Relaxed structures: LuAl3O6

One point defect at a time was put into LuAl3O6: Al vacancy (site 2 of 3); Lu vacancy. The perfect cell has 40 atoms. Its lattice was held, and the atoms relaxed.

A neutral Al vacancy (site 2 of 3) in LuAl3O6 (R3), 40-atom cell, spin-polarized, relaxed in PBEsol (VASP):
{"group": "R3", "cell": {"a": 9.972, "c": 13.213}, "sites": [["Al", "3a", 0, 0, 0.3556], ["Al", "3a", 0, 0, 0.643], ["Al", "9b", 0.0081, 0.5035, 0.348], ["Al", "9b", 0.0207, 0.5157, 0.6514], ["Al", "9b", 0.1575, 0.3342, 0.4795], ["Lu", "3a", 0, 0, 0.8624], ["Lu", "9b", 0.0531, 0.5294, 0.8691], ["O", "9b", 0.0035, 0.8165, 0.0726], ["O", "9b", 0.0045, 0.3486, 0.7449], ["O", "9b", 0.0078, 0.8393, 0.4231], ["O", "9b", 0.0171, 0.1755, 0.5815], ["O", "9b", 0.0423, 0.6899, 0.578], ["O", "9b", 0.1398, 0.4636, 0.5791], ["O", "9b", 0.1617, 0.1497, 0.7395], ["O", "9b", 0.1679, 0.0691, 0.2646]]}

A neutral Lu vacancy in LuAl3O6 (R3), 40-atom cell, spin-polarized, relaxed in PBEsol (VASP):
{"group": "R3", "cell": {"a": 9.972, "c": 13.213}, "sites": [["Al", "3a", 0, 0, 0.1448], ["Al", "3a", 0, 0, 0.3522], ["Al", "3a", 0, 0, 0.668], ["Al", "9b", 0.0011, 0.5, 0.6529], ["Al", "9b", 0.1651, 0.8264, 0.6851], ["Al", "9b", 0.1706, 0.8253, 0.4782], ["Lu", "9b", 0.1682, 0.8296, 0.2066], ["O", "9b", 0.0087, 0.338, 0.0782], ["O", "9b", 0.0153, 0.8409, 0.0791], ["O", "9b", 0.041, 0.6733, 0.5809], ["O", "9b", 0.0451, 0.1782, 0.5802], ["O", "9b", 0.1303, 0.4489, 0.5837], ["O", "9b", 0.155, 0.0261, 0.2506], ["O", "9b", 0.159, 0.6722, 0.0774], ["O", "9b", 0.1702, 0.1618, 0.7347]]}
